Monoclinic LuV4Cr3O12 from first principles

The starting structure is that of LuFe4Cu3O12 (Im-3), with Cu replaced by Cr, and Fe replaced by V. With the Lu_3 pseudopotential, Lu's bonds to O and F come out up to about 1% shorter than in all-electron runs with the same functional, and volumes up to 4% smaller.

Method
VASP relaxed the atoms and the lattice in PBE+U, with PBE PAW potentials (O, V_pv, Cr_pv, Lu_3), a 520 eV cutoff, Gaussian smearing of 0.05 eV, U = 3.25 eV on V d, U = 3.7 eV on Cr d and 4×4×4 k-points along the computed cell's own vectors. r2SCAN was run once at that geometry, with no U, from the same starting spins. Its potential for Cr has the 3p shell in the core. The spins are collinear and spin–orbit coupling is left out, so no moment has an orbital part. An atom's moment is the part within a sphere round it, so the atoms' moments needn't add up to the cell's. In a test, such moments on V to Ni lay typically 0.2 to 0.4 μB from measured ordered moments. In a test, a search of spin orders like the one below ended with antiparallel spins for three in four known antiferromagnets, and with parallel ones for seven in eight ferromagnets.

Computing times, on virtual CPUs of a shared Intel Xeon server
Method | k-points | Work | Runs | Total CPU time
PBE+U (VASP) | 4×4×4 | 1 cell of 20 atoms, relaxed | 13 | 10 h
r2SCAN (VASP) | 4×4×4 | 1 cell of 20 atoms, fixed geometry | 1 | 4.7 h
A total includes any relaxation, mostly from another method's geometry, and further runs for band edges, spin states, other properties or references, whose cells and meshes can differ.

In a metal, r2SCAN tends to overstate moments. The PBE+U formation energy is against the pure elements, each relaxed by the same method but with no U on V or Cr. It includes the fitted corrections of Wang et al. (2021) that the Materials Project uses: −0.687 eV for each O, −1.700 eV for each V and −1.999 eV for each Cr. In a test on known compounds, such values lay typically 0.05 eV per atom from measured enthalpies, and over 0.18 in one case of ten. It doesn't show whether the crystal is stable against other compounds.

Structure
The crystal is monoclinic (C2/m). Its 20-atom cell in extended XYZ format, in Å:
20
Lattice="-3.7194 3.7392 3.744 3.7803 -3.7392 3.8049 3.7194 3.7392 -3.744" pbc="T T T"
O 2.417 3.739 -1.534
O 1.363 0 5.339
O 2.378 3.739 1.563
O 1.402 0 2.242
O 3.831 -1.569 2.46
O -0.051 5.309 1.344
O 3.831 1.569 2.46
O -0.051 2.17 1.344
O -1.531 2.397 3.758
O 5.311 1.342 0.047
O 1.592 2.397 3.791
O 2.188 1.342 0.014
V 1.86 1.87 -1.872
V -1.86 1.87 1.872
V 1.89 -1.87 1.902
V 1.89 1.87 1.902
Cr 0 3.739 0
Cr 3.75 0 0.03
Cr 0.03 0 3.774
Lu 0 0 0

Spin moments in μB, in the same order of atoms:
PBE+U: 0.04 0.04 0.10 0.10 −0.04 −0.04 −0.04 −0.04 −0.02 −0.02 −0.02 −0.02 0.98 0.98 −1.49 −1.49 3.70 3.71 −3.65 0.02
r2SCAN: 0.04 0.04 0.09 0.09 −0.05 −0.05 −0.05 −0.05 −0.02 −0.02 −0.02 −0.02 1.02 1.02 −1.41 −1.41 3.61 3.61 −3.54 0.02

Results
Net spin moment of the 20-atom cell: PBE+U gives 3.00 μB, r2SCAN gives 3.05 μB
Formation energy: PBE+U gives −2.501 eV/atom
Volume: PBE+U gives 10.58 Å³ per atom

In PBE+U the state given has antiparallel spins that don't cancel, and no gap or one of under 0.1 eV. Its spins started with sizes of 3 μB on V and 4 μB on Cr. The crystal was first relaxed from a start with parallel spins, and two other patterns of signs were then tried at that geometry. The lower lay 69 meV per atom of Cr or V below the first state, so it was relaxed in its turn and is the one given. The first had parallel spins, with a net moment of 17.00 μB for this cell. An order that wasn't tried may lie lower. The relaxation kept the symmetry of the atoms and their starting spins. Any distortions of under 0.02 Å were then averaged out. The crystal started in the space group Im-3 and ended in C2/m. That change may belong to this one state at 0 K, and need not be seen in a sample.